Relaxed structures: SrAuAs

Films of SrAuAs with (11-20) faces were cut to different thicknesses. Each has the bulk's composition, and bare surfaces. Indices refer to the conventional cell of the ordered crystal (P63/mmc). The in-plane lattice was held at the bulk's, and all atoms relaxed.

SrAuAs (P63/mmc), relaxed in r2SCAN+SOC:
{"group": "P6_3/mmc", "cell": {"a": 4.473, "c": 8.545}, "sites": [["As", "2d", "1/3", "2/3", 0.75], ["Au", "2c", "1/3", "2/3", 0.25], ["Sr", "2a", 0, 0, 0]]}

The (11-20) surface of SrAuAs (P63/mmc), 4.5 Å film, relaxed in r2SCAN:
12
Lattice="8.5216 0 0 0 7.7755 0 0 0 15.2252" pbc="T T F"
As 2.13 1.369 6.406
As 6.391 6.406 6.406
Au 6.391 1.135 6.718
Sr 0 3.888 6.665
Sr 4.261 3.888 6.665
Au 2.13 6.641 6.718
Au 2.13 2.753 8.507
Au 6.391 5.023 8.507
Sr 0 0 8.56
Sr 4.261 0 8.56
As 6.391 2.518 8.82
As 2.13 5.257 8.82

The (11-20) surface of SrAuAs (P63/mmc), 4.5 Å film, relaxed in PBEsol:
12
Lattice="8.4085 0 0 0 7.7101 0 0 0 15.2252" pbc="T T F"
As 2.102 1.338 6.404
As 6.306 6.372 6.404
Au 6.306 1.15 6.721
Sr 0 3.855 6.67
Sr 4.204 3.855 6.67
Au 2.102 6.56 6.721
Au 2.102 2.705 8.504
Au 6.306 5.005 8.504
Sr 0 0 8.555
Sr 4.204 0 8.555
As 6.306 2.517 8.821
As 2.102 5.193 8.821

The (11-20) surface of SrAuAs (P63/mmc), 6.7 Å film, relaxed in r2SCAN:
18
Lattice="8.5216 0 0 0 7.7755 0 0 0 17.4504" pbc="T T F"
As 2.13 1.536 6.291
As 6.391 6.24 6.291
Sr 0 3.888 6.633
Sr 4.261 3.888 6.633
Au 6.391 0.922 6.797
Au 2.13 6.854 6.797
Sr 0 0 8.725
Sr 4.261 0 8.725
Au 2.13 2.366 8.725
As 6.391 2.699 8.725
As 2.13 5.077 8.725
Au 6.391 5.41 8.725
Au 6.391 0.922 10.653
Au 2.13 6.854 10.653
Sr 0 3.888 10.818
Sr 4.261 3.888 10.818
As 2.13 1.536 11.159
As 6.391 6.24 11.159

The (11-20) surface of SrAuAs (P63/mmc), 6.7 Å film, relaxed in PBEsol:
18
Lattice="8.4085 0 0 0 7.7101 0 0 0 17.4504" pbc="T T F"
As 2.102 1.497 6.316
As 6.306 6.213 6.316
Sr 0 3.855 6.638
Sr 4.204 3.855 6.638
Au 6.306 0.953 6.802
Au 2.102 6.757 6.802
Sr 0 0 8.725
Sr 4.204 0 8.725
Au 2.102 2.368 8.725
As 6.306 2.698 8.725
As 2.102 5.012 8.725
Au 6.306 5.343 8.725
Au 6.306 0.953 10.648
Au 2.102 6.757 10.648
Sr 0 3.855 10.812
Sr 4.204 3.855 10.812
As 2.102 1.497 11.134
As 6.306 6.213 11.134

The (11-20) surface of SrAuAs (P63/mmc), 8.9 Å film, relaxed in r2SCAN:
24
Lattice="8.5216 0 0 0 7.7755 0 0 0 19.6756" pbc="T T F"
As 2.13 1.578 6.32
As 6.391 6.198 6.32
Sr 0 3.888 6.628
Sr 4.261 3.888 6.628
Au 6.391 0.847 6.804
Au 2.13 6.928 6.804
As 6.391 2.632 8.62
As 2.13 5.143 8.62
Au 2.13 2.4 8.737
Au 6.391 5.375 8.737
Sr 0 0 8.824
Sr 4.261 0 8.824
Au 6.391 1.487 10.938
Sr 0 3.888 10.852
Sr 4.261 3.888 10.852
Au 2.13 6.288 10.938
As 2.13 1.255 11.056
As 6.391 6.52 11.056
Au 2.13 3.04 12.872
Au 6.391 4.735 12.872
Sr 0 0 13.048
Sr 4.261 0 13.048
As 6.391 2.31 13.356
As 2.13 5.465 13.356

The (11-20) surface of SrAuAs (P63/mmc), 8.9 Å film, relaxed in PBEsol:
24
Lattice="8.4085 0 0 0 7.7101 0 0 0 19.6756" pbc="T T F"
As 2.102 1.52 6.36
As 6.306 6.19 6.36
Sr 0 3.855 6.65
Sr 4.204 3.855 6.65
Au 6.306 0.902 6.813
Au 2.102 6.808 6.813
Au 2.102 2.431 8.74
As 6.306 2.631 8.659
As 2.102 5.079 8.659
Au 6.306 5.279 8.74
Sr 0 0 8.809
Sr 4.204 0 8.809
Au 6.306 1.424 10.935
Sr 0 3.855 10.867
Sr 4.204 3.855 10.867
Au 2.102 6.287 10.935
As 2.102 1.224 11.016
As 6.306 6.486 11.016
Au 2.102 2.953 12.863
Au 6.306 4.757 12.863
Sr 0 0 13.026
Sr 4.204 0 13.026
As 6.306 2.335 13.316
As 2.102 5.375 13.316

The (11-20) surface of SrAuAs (P63/mmc), 11.1 Å film, relaxed in r2SCAN:
30
Lattice="8.5216 0 0 0 7.7755 0 0 0 21.9009" pbc="T T F"
As 2.13 1.525 6.288
As 6.391 6.251 6.288
Sr 0 3.888 6.601
Sr 4.261 3.888 6.601
Au 6.391 0.921 6.78
Au 2.13 6.854 6.78
Au 2.13 2.467 8.661
As 6.391 2.652 8.692
As 2.13 5.124 8.692
Au 6.391 5.309 8.661
Sr 0 0 8.753
Sr 4.261 0 8.753
As 2.13 1.32 10.95
Au 6.391 1.298 10.95
Sr 0 3.888 10.95
Sr 4.261 3.888 10.95
Au 2.13 6.477 10.95
As 6.391 6.455 10.95
Sr 0 0 13.148
Sr 4.261 0 13.148
Au 2.13 2.467 13.239
As 6.391 2.652 13.209
As 2.13 5.124 13.209
Au 6.391 5.309 13.239
Au 6.391 0.921 15.121
Au 2.13 6.854 15.121
Sr 0 3.888 15.3
Sr 4.261 3.888 15.3
As 2.13 1.525 15.613
As 6.391 6.251 15.613

The (11-20) surface of SrAuAs (P63/mmc), 11.1 Å film, relaxed in PBEsol:
30
Lattice="8.4085 0 0 0 7.7101 0 0 0 21.9009" pbc="T T F"
As 2.102 1.491 6.335
As 6.306 6.219 6.335
Sr 0 3.855 6.632
Sr 4.204 3.855 6.632
Au 6.306 0.95 6.799
Au 2.102 6.76 6.799
Au 2.102 2.46 8.686
As 6.306 2.639 8.72
As 2.102 5.071 8.72
Au 6.306 5.25 8.686
Sr 0 0 8.764
Sr 4.204 0 8.764
As 2.102 1.302 10.95
Au 6.306 1.283 10.95
Sr 0 3.855 10.95
Sr 4.204 3.855 10.95
Au 2.102 6.427 10.95
As 6.306 6.408 10.95
Sr 0 0 13.136
Sr 4.204 0 13.136
Au 2.102 2.46 13.215
As 6.306 2.639 13.181
As 2.102 5.071 13.181
Au 6.306 5.25 13.215
Au 6.306 0.95 15.102
Au 2.102 6.76 15.102
Sr 0 3.855 15.269
Sr 4.204 3.855 15.269
As 2.102 1.491 15.566
As 6.306 6.219 15.566

The (11-20) surface of SrAuAs (P63/mmc), 11.1 Å film, relaxed in r2SCAN+SOC:
30
Lattice="8.5417 0 0 0 7.7475 0 0 0 21.9009" pbc="T T F"
As 2.135 1.506 6.314
As 6.406 6.242 6.314
Sr 0 3.874 6.61
Sr 4.271 3.874 6.61
Au 6.406 0.933 6.801
Au 2.135 6.814 6.801
Au 2.135 2.468 8.676
As 6.406 2.647 8.705
As 2.135 5.101 8.705
Au 6.406 5.279 8.676
Sr 0 0 8.76
Sr 4.271 0 8.76
As 2.135 1.309 10.95
Au 6.406 1.294 10.95
Sr 0 3.874 10.95
Sr 4.271 3.874 10.95
As 6.406 6.438 10.95
Au 2.135 6.453 10.95
Sr 0 0 13.141
Sr 4.271 0 13.141
Au 2.135 2.468 13.225
As 6.406 2.647 13.195
As 2.135 5.101 13.195
Au 6.406 5.279 13.225
Au 6.406 0.933 15.1
Au 2.135 6.814 15.1
Sr 0 3.874 15.291
Sr 4.271 3.874 15.291
As 2.135 1.506 15.587
As 6.406 6.242 15.587
